Relaxed structures: Y3HfN4

In Y3HfN4, every Y atom was replaced by Dy or Lu. Each began in the structure of Y3HfN4, and the atoms and the lattice relaxed within its symmetry.

Y3HfN4 (Cmmm), relaxed in PBEsol (VASP):
{"group": "Cmmm", "cell": {"a": 6.734, "b": 9.488, "c": 3.345}, "sites": [["Hf", "2b", 0, 0.5, 0], ["N", "4h", 0.2326, 0.5, 0.5], ["N", "4i", 0, 0.2607, 0], ["Y", "2a", 0, 0, 0], ["Y", "4f", 0.25, 0.25, 0.5]]}

Y3HfN4 (Cmmm), relaxed in MS-PBEl (VASP):
{"group": "Cmmm", "cell": {"a": 6.799, "b": 9.578, "c": 3.378}, "sites": [["Hf", "2b", 0, 0.5, 0], ["N", "4h", 0.2323, 0.5, 0.5], ["N", "4i", 0, 0.261, 0], ["Y", "2a", 0, 0, 0], ["Y", "4f", 0.25, 0.25, 0.5]]}

Lu3HfN4 (Cmmm), relaxed in MS-PBEl (VASP):
{"group": "Cmmm", "cell": {"a": 6.648, "b": 9.363, "c": 3.303}, "sites": [["Hf", "2b", 0, 0.5, 0], ["Lu", "2a", 0, 0, 0], ["Lu", "4f", 0.25, 0.25, 0.5], ["N", "4h", 0.2377, 0.5, 0.5], ["N", "4i", 0, 0.2572, 0]]}

Lu3HfN4 (Cmmm), held on the lattice of Y3HfN4, relaxed in r2SCAN (VASP):
{"group": "Cmmm", "cell": {"a": 6.785, "b": 9.559, "c": 3.37}, "sites": [["Hf", "2b", 0, 0.5, 0], ["Lu", "2a", 0, 0, 0], ["Lu", "4f", 0.25, 0.25, 0.5], ["N", "4h", 0.2366, 0.5, 0.5], ["N", "4i", 0, 0.2579, 0]]}

Lu3HfN4 (Cmmm), held on the lattice of Y3HfN4, relaxed in PBEsol (VASP):
{"group": "Cmmm", "cell": {"a": 6.734, "b": 9.488, "c": 3.345}, "sites": [["Hf", "2b", 0, 0.5, 0], ["Lu", "2a", 0, 0, 0], ["Lu", "4f", 0.25, 0.25, 0.5], ["N", "4h", 0.2372, 0.5, 0.5], ["N", "4i", 0, 0.2576, 0]]}

Lu3HfN4 (Cmmm), held on the lattice of Y3HfN4, relaxed in MS-PBEl (VASP):
{"group": "Cmmm", "cell": {"a": 6.799, "b": 9.578, "c": 3.378}, "sites": [["Hf", "2b", 0, 0.5, 0], ["Lu", "2a", 0, 0, 0], ["Lu", "4f", 0.25, 0.25, 0.5], ["N", "4h", 0.2369, 0.5, 0.5], ["N", "4i", 0, 0.2578, 0]]}
